Relaxed structures: Ti2Co3Ni

In Ti2Co3Ni, one Ti atom in 8 was replaced by Sc, Mo or Hf. All runs used one cell of 24 atoms, in which the atoms and the lattice relaxed.

Ti2Co3Ni (R-3m), relaxed in r2SCAN:
{"group": "R-3m", "cell": {"a": 4.675, "c": 11.368}, "sites": [["Co", "9d", 0, 0.5, 0.5], ["Ni", "3a", 0, 0, 0], ["Ti", "6c", 0, 0, 0.3752]]}

Ti2Co3Ni (R-3m), relaxed in PBEsol:
{"group": "R-3m", "cell": {"a": 4.655, "c": 11.33}, "sites": [["Co", "9d", 0, 0.5, 0.5], ["Ni", "3a", 0, 0, 0], ["Ti", "6c", 0, 0, 0.3753]]}

Sc substituting for Ti in Ti2Co3Ni (R-3m), 1 in 8, spin-polarized, relaxed in r2SCAN:
{"group": "R3m", "cell": {"a": 9.351, "c": 11.992}, "sites": [["Co", "9b", 0.0836, 0.1672, 0.1646], ["Co", "9b", 0.1664, 0.0832, 0.8328], ["Co", "18c", 0.0004, 0.253, 0.5021], ["Ni", "3a", 0, 0, 0.9993], ["Ni", "9b", 0.1679, 0.3357, 0.334], ["Sc", "3a", 0, 0, 0.3763], ["Ti", "3a", 0, 0, 0.6216], ["Ti", "9b", 0.0014, 0.5007, 0.3791], ["Ti", "9b", 0.0072, 0.5036, 0.6195]]}

Sc substituting for Ti in Ti2Co3Ni (R-3m), 1 in 8, spin-polarized, relaxed in PBEsol:
{"group": "R3m", "cell": {"a": 9.341, "c": 11.43}, "sites": [["Co", "9b", 0.0841, 0.1682, 0.1619], ["Co", "9b", 0.1666, 0.0833, 0.8317], ["Co", "18c", 0.0008, 0.2536, 0.5035], ["Ni", "3a", 0, 0, 0.9979], ["Ni", "9b", 0.0012, 0.5006, 0.0008], ["Sc", "3a", 0, 0, 0.3746], ["Ti", "3a", 0, 0, 0.6259], ["Ti", "9b", 0.0013, 0.5007, 0.3762], ["Ti", "9b", 0.006, 0.503, 0.6229]]}

Mo substituting for Ti in Ti2Co3Ni (R-3m), 1 in 8, spin-polarized, relaxed in r2SCAN:
{"group": "R3m", "cell": {"a": 9.321, "c": 11.91}, "sites": [["Co", "9b", 0.0835, 0.167, 0.1663], ["Co", "9b", 0.1662, 0.0831, 0.8344], ["Co", "18c", 0.0004, 0.2519, 0.4994], ["Mo", "3a", 0, 0, 0.3778], ["Ni", "3a", 0, 0, 0.0003], ["Ni", "9b", 0.1691, 0.3381, 0.3333], ["Ti", "3a", 0, 0, 0.6132], ["Ti", "9b", 0.0016, 0.5008, 0.3795], ["Ti", "9b", 0.1707, 0.3415, 0.9572]]}

Mo substituting for Ti in Ti2Co3Ni (R-3m), 1 in 8, spin-polarized, relaxed in PBEsol:
{"group": "R3m", "cell": {"a": 9.307, "c": 11.34}, "sites": [["Co", "9b", 0.0833, 0.1667, 0.1697], ["Co", "9b", 0.1662, 0.0831, 0.836], ["Co", "18c", 0.0836, 0.4167, 0.1633], ["Mo", "3a", 0, 0, 0.378], ["Ni", "3a", 0, 0, 0.0021], ["Ni", "9b", 0.1704, 0.3409, 0.3322], ["Ti", "3a", 0, 0, 0.6242], ["Ti", "9b", 0.1681, 0.3361, 0.7089], ["Ti", "9b", 0.1697, 0.3393, 0.9585]]}

Hf substituting for Ti in Ti2Co3Ni (R-3m), 1 in 8, spin-polarized, relaxed in r2SCAN:
{"group": "R3m", "cell": {"a": 9.357, "c": 11.984}, "sites": [["Co", "9b", 0.0835, 0.1669, 0.1651], ["Co", "9b", 0.1666, 0.0833, 0.8326], ["Co", "18c", 0, 0.2521, 0.5019], ["Hf", "3a", 0, 0, 0.3767], ["Ni", "3a", 0, 0, 0.9992], ["Ni", "9b", 0.0001, 0.5001, 0.0004], ["Ti", "3a", 0, 0, 0.6239], ["Ti", "9b", 0.0015, 0.5007, 0.3791], ["Ti", "9b", 0.009, 0.5045, 0.6192]]}

Hf substituting for Ti in Ti2Co3Ni (R-3m), 1 in 8, spin-polarized, relaxed in PBEsol:
{"group": "R3m", "cell": {"a": 9.352, "c": 11.417}, "sites": [["Co", "9b", 0.0839, 0.1679, 0.1635], ["Co", "9b", 0.1668, 0.0834, 0.8323], ["Co", "18c", 0.0004, 0.2524, 0.5022], ["Hf", "3a", 0, 0, 0.3751], ["Ni", "3a", 0, 0, 0.9987], ["Ni", "9b", 0.0008, 0.5004, 0.0004], ["Ti", "3a", 0, 0, 0.6289], ["Ti", "9b", 0.0009, 0.5004, 0.376], ["Ti", "9b", 0.0081, 0.504, 0.6224]]}
